Relaxed structures: MgSeO4

The crystal structure of MgSeO4 was changed from Cmcm to I-4 or Pmn21. The composition was held, and the atoms and the lattice relaxed within each structure's symmetry.

MgSeO4 (Cmcm), relaxed in r2SCAN (VASP):
{"group": "Cmcm", "cell": {"a": 5.442, "b": 8.194, "c": 6.476}, "sites": [["Mg", "4a", 0, 0, 0], ["O", "8f", 0, 0.2442, 0.5386], ["O", "8g", 0.2481, 0.4726, 0.75], ["Se", "4c", 0, 0.3519, 0.75]]}

MgSeO4 (Cmcm), relaxed in r2SCAN+D3(BJ) (VASP):
{"group": "Cmcm", "cell": {"a": 5.432, "b": 8.14, "c": 6.421}, "sites": [["Mg", "4a", 0, 0, 0], ["O", "8f", 0, 0.2456, 0.5365], ["O", "8g", 0.2483, 0.4748, 0.75], ["Se", "4c", 0, 0.3534, 0.75]]}

MgSeO4 (I-4), relaxed in r2SCAN (VASP):
{"group": "I-4", "cell": {"a": 5.354, "c": 7.726}, "sites": [["Mg", "2a", 0, 0, 0], ["O", "8g", 0.1289, 0.2816, 0.8699], ["Se", "2d", 0, 0.5, 0.75]]}

MgSeO4 (I-4), relaxed in r2SCAN+D3(BJ) (VASP):
{"group": "I-4", "cell": {"a": 5.273, "c": 7.63}, "sites": [["Mg", "2a", 0, 0, 0], ["O", "8g", 0.1403, 0.2834, 0.8709], ["Se", "2d", 0, 0.5, 0.75]]}

MgSeO4 (Pmn21), relaxed in r2SCAN (VASP):
{"group": "Pmn2_1", "cell": {"a": 5.969, "b": 4.924, "c": 4.781}, "sites": [["Mg", "2a", 0, 0.9419, 0.0002], ["O", "2a", 0, 0.3118, 0.2305], ["O", "2a", 0, 0.6566, 0.6809], ["O", "4b", 0.2142, 0.1716, 0.7101], ["Se", "2a", 0, 0.3448, 0.5706]]}

MgSeO4 (Pmn21), relaxed in r2SCAN+D3(BJ) (VASP):
{"group": "Pmn2_1", "cell": {"a": 5.938, "b": 4.899, "c": 4.76}, "sites": [["Mg", "2a", 0, 0.9432, 0.0008], ["O", "2a", 0, 0.3136, 0.229], ["O", "2a", 0, 0.6604, 0.6803], ["O", "4b", 0.2151, 0.1734, 0.7109], ["Se", "2a", 0, 0.347, 0.5704]]}
